Relaxed structures: In8SeS4Te3

In In8SeS4Te3, every In atom was replaced by Cu, Hg or Tl. Each began in the structure of In8SeS4Te3, and the atoms and the lattice relaxed within its symmetry.

Hg8SeS4Te3 (Cmm2), held on the lattice of In8SeS4Te3, relaxed in PBEsol (VASP):
{"group": "Cmm2", "cell": {"a": 6.763, "b": 11.423, "c": 11.207}, "sites": [["Hg", "4c", 0.25, 0.25, 0.5744], ["Hg", "4c", 0.25, 0.25, 0.9752], ["Hg", "4d", 0.1995, 0, 0.2072], ["Hg", "4d", 0.2444, 0, 0.722], ["S", "2a", 0, 0, 0.5492], ["S", "2b", 0, 0.5, 0.3648], ["S", "4e", 0, 0.3221, 0.7364], ["Se", "2a", 0, 0, 0.908], ["Te", "2b", 0, 0.5, 0.0229], ["Te", "4e", 0, 0.263, 0.3623]]}
